Crystal record: MoGa2B2 (Imm2)

MoGa2B2 was derived from CrAl2B2 (Imm2; itself made from CrB4 by substitution) by replacing Cr by Mo, then replacing Al by Ga.

Structure relaxed by PBEsol in the program VASP. Relaxed separately: the machine-learned potential PET-MAD-S 1.6.

Computing times, on virtual CPUs of a shared server
Method | k-points | One run
PBEsol (VASP) | 13×13×13 | 2.8 min on 2 CPUs
PET-MAD-S 1.6 | n/a | under 1 s on 1 CPU
One run is the wall time to compute the 5-atom cell from scratch, at fixed geometry with those k-points, plus any analysis of its bands, orbitals and charges, which differs between methods.

A machine-learned potential finds that this structure, once disturbed, distorts and gains at least 55 meV per atom.

Method | Band gap (eV) | Formation energy (eV/atom) | Volume per atom (Å³)
PBEsol | 0.10 | 0.107 | 12.28
PET-MAD-S 1.6 | n/a | 0.162 | 12.44

The PBEsol gap is so narrow that the bands may be crossed or inverted.

At 0 K, PET-MAD-S 1.6 finds it unstable against strain. In PBEsol it is unstable against its elements.

The crystal is orthorhombic (Imm2). Its primitive cell in fractional coordinates:
a, b, c = 4.716, 4.716, 4.716 Å; α, β, γ = 140.33°, 85.35°, 108.14°
B 0.5872 0.2102 0.377
B 0.8332 0.2102 0.623
Ga 0.1331 0.804 0.329
Ga 0.475 0.804 0.671
Mo 0.9715 0.9715 0